Relaxed structures: CsBC7

One point defect at a time was put into CsBC7: B vacancy; Cs vacancy. The perfect cell has 36 atoms. Its lattice was held, and the atoms relaxed.

CsBC7 (Amm2), relaxed in PBEsol (GPAW):
{"group": "Amm2", "cell": {"a": 5.899, "b": 5.049, "c": 8.746}, "sites": [["B", "2a", 0, 0, 0.83], ["C", "2a", 0, 0, 0.1636], ["C", "2a", 0, 0, 0.3318], ["C", "2a", 0, 0, 0.6592], ["C", "4d", 0, 0.2436, 0.4156], ["C", "4d", 0, 0.2472, 0.5795], ["Cs", "2b", 0.5, 0, 0.0253]]}

A neutral B vacancy in CsBC7 (Amm2), 36-atom cell, spin-polarized, relaxed in PBEsol (GPAW):
35
Lattice="-5.8993 5.0486 0 5.8993 5.0486 0 0 0 -8.7464" pbc="T T T"
C 0 1.328 -7.974
C 0 3.758 -8.021
C 0 6.339 -8.021
C 0 8.77 -7.974
C 0 2.528 -7.27
B 0 5.049 -7.26
C 0 7.569 -7.27
C 0 0 -5.896
C 0 2.544 -5.81
C 0 5.049 -5.763
C 0 7.553 -5.81
C 0 1.237 -5.167
C 0 8.861 -5.167
C 0 3.8 -5.064
C 0 6.297 -5.064
Cs -2.95 2.524 -4.563
Cs 2.95 2.524 -4.563
C 0 1.21 -3.694
C 0 8.887 -3.694
C 0 3.813 -3.627
C 0 6.284 -3.627
C 0 0 -2.933
B 0 2.499 -2.903
C 0 5.049 -2.9
B 0 7.598 -2.903
C 0 0 -1.435
C 0 2.504 -1.385
C 0 5.049 -1.439
C 0 7.593 -1.385
C 0 1.243 -0.658
C 0 3.765 -0.706
C 0 6.332 -0.706
C 0 8.854 -0.658
Cs -2.981 5.049 -0.06
Cs 2.981 5.049 -0.06

A neutral Cs vacancy in CsBC7 (Amm2), 36-atom cell, relaxed in PBEsol (GPAW):
{"group": "Cmm2", "cell": {"a": 10.097, "b": 11.799, "c": 8.746}, "sites": [["B", "4c", 0.25, 0.25, 0.6701], ["B", "4e", 0, 0.2462, 0.1695], ["C", "4c", 0.25, 0.25, 0.1676], ["C", "4c", 0.25, 0.25, 0.3358], ["C", "4c", 0.25, 0.25, 0.8406], ["C", "4e", 0, 0.247, 0.8361], ["C", "4e", 0, 0.2502, 0.6686], ["C", "4e", 0, 0.2504, 0.3401], ["C", "8f", 0.1218, 0.2512, 0.5841], ["C", "8f", 0.1236, 0.2513, 0.4204], ["C", "8f", 0.1264, 0.247, 0.9204], ["C", "8f", 0.1283, 0.2471, 0.0838], ["Cs", "2b", 0, 0.5, 0.9776], ["Cs", "4d", 0.2343, 0, 0.4785]]}
